Relaxed structures: PdNi2

Biaxial strain was applied to PdNi2 in the (010) plane. Positive strain is tensile. The atoms and the rest of the lattice relaxed, so that the only stress is the imposed one.

PdNi2 (Immm), -2% biaxial strain in the (010) plane, spin-polarized, relaxed in PBEsol (VASP):
{"group": "Immm", "cell": {"a": 2.553, "b": 3.62, "c": 7.621}, "sites": [["Ni", "4i", 0, 0, 0.3293], ["Pd", "2a", 0, 0, 0]]}

PdNi2 (Immm), -1% biaxial strain in the (010) plane, spin-polarized, relaxed in PBEsol (VASP):
{"group": "Immm", "cell": {"a": 2.579, "b": 3.572, "c": 7.699}, "sites": [["Ni", "4i", 0, 0, 0.3282], ["Pd", "2a", 0, 0, 0]]}

PdNi2 (Immm), +1% biaxial strain in the (010) plane, spin-polarized, relaxed in PBEsol (VASP):
{"group": "Immm", "cell": {"a": 2.631, "b": 3.473, "c": 7.854}, "sites": [["Ni", "4i", 0, 0, 0.326], ["Pd", "2a", 0, 0, 0]]}

PdNi2 (Immm), +2% biaxial strain in the (010) plane, spin-polarized, relaxed in PBEsol (VASP):
{"group": "Immm", "cell": {"a": 2.657, "b": 3.421, "c": 7.932}, "sites": [["Ni", "4i", 0, 0, 0.325], ["Pd", "2a", 0, 0, 0]]}

PdNi2 (Immm), +2% biaxial strain in the (010) plane, other dimensions held, spin-polarized, relaxed in PBEsol (VASP):
{"group": "Immm", "cell": {"a": 2.657, "b": 3.523, "c": 7.932}, "sites": [["Ni", "4i", 0, 0, 0.326], ["Pd", "2a", 0, 0, 0]]}
